Computed properties of HfSi5Ge5C (Cm)

HfSi5Ge5C was derived from SnSi5Ge6 (Cm; itself made from SiGe by substitution) by replacing 16.7% of the Ge by C in an ordered pattern, then replacing Sn by Hf.

GPAW relaxed the cell in PBEsol, with GPAW's PBE PAW data sets, plane waves to 550 eV, Gaussian smearing of 0.1 eV. That geometry also served for LAK (VASP). A copy was also relaxed with the machine-learned potential PET-OMAD-S.

Computing times, on virtual CPUs of a shared server
Method | k-points | One run
PBEsol (GPAW) | 8×8×3 | 3.8 min on 8 CPUs
LAK (VASP) | 8×8×3 | not given
PET-OMAD-S | n/a | under 1 s on 1 CPU
One run is the wall time to compute the 12-atom cell from scratch, at fixed geometry with those k-points, plus any analysis of its bands, orbitals and charges, which differs between methods.

The formation energy's elemental references include diamond-cubic C.

The crystal is monoclinic (Cm). Its primitive cell in fractional coordinates:
a, b, c = 6.581, 6.581, 10.911 Å; α, β, γ = 113.51°, 113.51°, 34.37°
Si 0.9795 0.9795 0.9681
Si 0.9999 0.9999 0.5044
Si 0.6595 0.6595 0.3231
Si 0.3292 0.3292 0.162
Si 0.694 0.694 0.8317
C 0.8368 0.8368 0.8099
Ge 0.1699 0.1699 0.4555
Ge 0.8346 0.8346 0.2911
Ge 0.4946 0.4946 0.1069
Ge 0.1652 0.1652 0.9468
Ge 0.5076 0.5076 0.637
Hf 0.3292 0.3292 0.7135

Band gap (eV): PBEsol gives 0.04, LAK gives 0.56
Formation energy (eV/atom): PBEsol gives 0.097, PET-OMAD-S gives 0.056
Volume per atom (Å³): PBEsol gives 20.20, PET-OMAD-S gives 19.97
Bulk modulus (GPa): PET-OMAD-S gives 88

The tight-binding model GFN1-xTB has no result, as it failed a test of convergence.

At 0 K, PET-OMAD-S finds no imaginary vibration in a supercell of 48 atoms. In PBEsol it is unstable against its elements.